Relaxed structures: Zr6CN2

Films of Zr6CN2 with (10-10) faces were cut to different thicknesses. Each has the bulk's composition, and bare surfaces. Indices refer to the conventional cell of the ordered crystal (P-31m). On the hexagonal axes of the simpler crystal in which C and N aren't told apart, (10-10) is of the type {11-20}. The in-plane lattice was held at the bulk's, and all atoms relaxed.

The (10-10) surface of Zr6CN2 (P-31m), 4.9 Å film, relaxed in r2SCAN:
9
Lattice="5.7129 0 0 0 5.3216 0 0 0 16.2807" pbc="T T F"
Zr 1.743 1.11 6.533
Zr 3.97 4.212 6.533
N 0 0 6.683
C 2.856 0 8.14
Zr 4.731 1.394 8.14
Zr 0.982 3.927 8.14
N 0 0 9.598
Zr 1.743 1.11 9.748
Zr 3.97 4.212 9.748

The (10-10) surface of Zr6CN2 (P-31m), 4.9 Å film, relaxed in PBEsol:
9
Lattice="5.6459 0 0 0 5.2813 0 0 0 16.2807" pbc="T T F"
Zr 1.733 1.112 6.557
Zr 3.913 4.169 6.557
N 0 0 6.678
C 2.823 0 8.14
Zr 4.675 1.368 8.14
Zr 0.971 3.913 8.14
N 0 0 9.603
Zr 1.733 1.112 9.724
Zr 3.913 4.169 9.724

The (10-10) surface of Zr6CN2 (P-31m), 9.8 Å film, relaxed in r2SCAN:
18
Lattice="5.7129 0 0 0 5.3216 0 0 0 21.1702" pbc="T T F"
Zr 1.728 1.15 6.501
Zr 3.985 4.171 6.501
N 0 0 6.695
C 2.856 0 8.034
Zr 4.744 1.341 8.148
Zr 0.969 3.98 8.148
N 0 0 9.748
Zr 1.896 1.249 9.76
Zr 3.816 4.073 9.76
N 2.856 0 11.423
Zr 4.753 1.249 11.411
Zr 0.96 4.073 11.411
Zr 1.888 1.341 13.022
Zr 3.825 3.98 13.022
C 0 0 13.136
N 2.856 0 14.475
Zr 4.585 1.15 14.67
Zr 1.128 4.171 14.67

The (10-10) surface of Zr6CN2 (P-31m), 9.8 Å film, relaxed in PBEsol:
18
Lattice="5.6459 0 0 0 5.2813 0 0 0 21.1702" pbc="T T F"
Zr 1.728 1.141 6.55
Zr 3.918 4.14 6.55
N 0 0 6.707
C 2.823 0 8.087
Zr 4.69 1.32 8.164
Zr 0.956 3.961 8.164
N 0 0 9.763
Zr 1.871 1.239 9.759
Zr 3.775 4.043 9.759
N 2.823 0 11.408
Zr 4.694 1.239 11.412
Zr 0.952 4.043 11.412
Zr 1.867 1.32 13.007
Zr 3.779 3.961 13.007
C 0 0 13.084
N 2.823 0 14.464
Zr 4.551 1.141 14.621
Zr 1.095 4.14 14.621

The (10-10) surface of Zr6CN2 (P-31m), 14.7 Å film, relaxed in r2SCAN:
27
Lattice="5.7129 0 0 0 5.3216 0 0 0 26.0598" pbc="T T F"
Zr 1.73 1.149 6.474
Zr 3.983 4.173 6.474
N 0 0 6.673
C 2.856 0 8.01
Zr 4.743 1.346 8.116
Zr 0.97 3.976 8.116
N 0 0 9.734
Zr 1.895 1.234 9.736
Zr 3.818 4.088 9.736
N 2.856 0 11.388
Zr 4.758 1.281 11.382
Zr 0.955 4.041 11.382
C 0 0 13.03
Zr 1.926 1.266 13.03
Zr 3.787 4.056 13.03
N 2.856 0 14.671
Zr 4.758 1.281 14.678
Zr 0.955 4.041 14.678
N 0 0 16.325
Zr 1.895 1.234 16.324
Zr 3.818 4.088 16.324
Zr 4.743 1.346 17.944
Zr 0.97 3.976 17.944
C 2.856 0 18.05
N 0 0 19.386
Zr 1.73 1.149 19.586
Zr 3.983 4.173 19.586

The (10-10) surface of Zr6CN2 (P-31m), 14.7 Å film, relaxed in PBEsol:
27
Lattice="5.6459 0 0 0 5.2813 0 0 0 26.0598" pbc="T T F"
Zr 1.728 1.139 6.545
Zr 3.918 4.142 6.545
N 0 0 6.713
C 2.823 0 8.085
Zr 4.688 1.326 8.161
Zr 0.958 3.955 8.161
N 0 0 9.77
Zr 1.87 1.23 9.765
Zr 3.776 4.052 9.765
N 2.823 0 11.404
Zr 4.698 1.271 11.399
Zr 0.948 4.011 11.399
C 0 0 13.03
Zr 1.902 1.261 13.03
Zr 3.744 4.02 13.03
N 2.823 0 14.656
Zr 4.698 1.271 14.661
Zr 0.948 4.011 14.661
N 0 0 16.29
Zr 1.87 1.23 16.295
Zr 3.776 4.052 16.295
Zr 4.688 1.326 17.899
Zr 0.958 3.955 17.899
C 2.823 0 17.975
N 0 0 19.347
Zr 1.728 1.139 19.515
Zr 3.918 4.142 19.515

The (10-10) surface of Zr6CN2 (P-31m), 19.6 Å film, relaxed in r2SCAN:
36
Lattice="5.7129 0 0 0 5.3216 0 0 0 30.9494" pbc="T T F"
Zr 1.728 1.15 6.447
Zr 3.985 4.171 6.447
N 0 0 6.645
C 2.856 0 7.981
Zr 4.742 1.347 8.087
Zr 0.971 3.974 8.087
N 0 0 9.706
Zr 1.894 1.234 9.707
Zr 3.819 4.087 9.707
Zr 4.757 1.28 11.349
Zr 0.956 4.042 11.349
N 2.856 0 11.365
C 0 0 13.005
Zr 1.921 1.267 13
Zr 3.792 4.054 13
N 2.856 0 14.655
Zr 4.756 1.27 14.658
Zr 0.957 4.051 14.658
N 0 0 16.295
Zr 1.899 1.27 16.292
Zr 3.814 4.051 16.292
C 2.856 0 17.944
Zr 4.777 1.267 17.949
Zr 0.936 4.054 17.949
N 0 0 19.585
Zr 1.901 1.28 19.6
Zr 3.812 4.042 19.6
N 2.856 0 21.243
Zr 4.75 1.234 21.242
Zr 0.962 4.087 21.242
Zr 1.885 1.347 22.863
Zr 3.828 3.974 22.863
C 0 0 22.968
N 2.856 0 24.304
Zr 4.584 1.15 24.503
Zr 1.128 4.171 24.503

The (10-10) surface of Zr6CN2 (P-31m), 19.6 Å film, relaxed in PBEsol:
36
Lattice="5.6459 0 0 0 5.2813 0 0 0 30.9494" pbc="T T F"
Zr 1.727 1.14 6.546
Zr 3.919 4.141 6.546
N 0 0 6.711
C 2.823 0 8.084
Zr 4.688 1.326 8.159
Zr 0.958 3.955 8.159
N 0 0 9.769
Zr 1.87 1.23 9.764
Zr 3.776 4.051 9.764
N 2.823 0 11.406
Zr 4.699 1.269 11.395
Zr 0.947 4.012 11.395
C 0 0 13.031
Zr 1.898 1.262 13.028
Zr 3.748 4.02 13.028
N 2.823 0 14.663
Zr 4.698 1.264 14.668
Zr 0.948 4.018 14.668
N 0 0 16.287
Zr 1.875 1.264 16.281
Zr 3.771 4.018 16.281
C 2.823 0 17.918
Zr 4.721 1.262 17.921
Zr 0.925 4.02 17.921
N 0 0 19.543
Zr 1.876 1.269 19.554
Zr 3.77 4.012 19.554
N 2.823 0 21.181
Zr 4.693 1.23 21.186
Zr 0.953 4.051 21.186
Zr 1.865 1.326 22.79
Zr 3.781 3.955 22.79
C 0 0 22.865
N 2.823 0 24.239
Zr 4.55 1.14 24.404
Zr 1.096 4.141 24.404
